Crystal record: In2Ag3Bi2 (C2/m)

This crystal was built from In2Cu3Sn2 (C2/m; itself made from In by substitution) by replacing Cu by Ag, then replacing Sn by Bi.

How was it computed?
We optimised the atoms and lattice with plane-wave PBE in GPAW, keeping the symmetry. For comparison we relaxed it with the machine-learned potential PET-OMat-S.

Computing times, on virtual CPUs of a shared server
Method | k-points | One run
PBE (GPAW) | 12×12×2 | 2.2 min on 8 CPUs
r2SCAN (VASP) | 12×12×2 | not given
PET-OMat-S | n/a | under 1 s on 1 CPU
One run is the wall time to compute the 7-atom cell from scratch, at fixed geometry with those k-points, plus any analysis of its bands, orbitals and charges, which differs between methods.

A machine-learned potential finds that this structure, once disturbed, distorts and gains at least 44 meV per atom. The relaxed crystal lies within 0.1 Å of the higher symmetry R-3m. In a test of crystals so near a higher symmetry, about one in twenty had stopped over 1 meV per atom short of its minimum. Relaxed with PBE (VASP) in place of PBE (GPAW), this cell has proportions that differ by 4%, so its geometry is uncertain. The density of states is a broadened average over interpolated bands, and can be 20% or more from the value at the Fermi level itself.

Where are the atoms?
The crystal is monoclinic (C2/m). Its primitive cell in extended XYZ format, in Å:
7
Lattice="3.0761 -1.7611 0.003 3.0761 1.7611 0.003 -2.0026 0 15.8759" pbc="T T T"
Ag 0.014 0 3.292
Ag 2.075 0 7.941
Ag 4.136 0 12.59
In 2.088 0 14.652
In 2.061 0 1.229
Bi 4.12 0 5.621
Bi 0.03 0 10.261

What is known of its stability?
At 0 K, PET-OMat-S finds it unstable, with imaginary vibration in a supercell of 28 atoms (down to 37i cm⁻¹). In PBE it is unstable against its elements.

What does the calculation predict?
Property | PBE | PET-OMat-S
Formation energy (eV/atom) | 0.084 | 0.094
Volume per atom (Å³) | 24.58 | 24.80
Bulk modulus (GPa) | n/a | 50
Density of states at E_F (states/eV per atom) | 0.40 | n/a

It has no band gap in PBE. Local-orbital LDA in the program CP2K disagrees on the volume per atom, giving 22.70 Å³.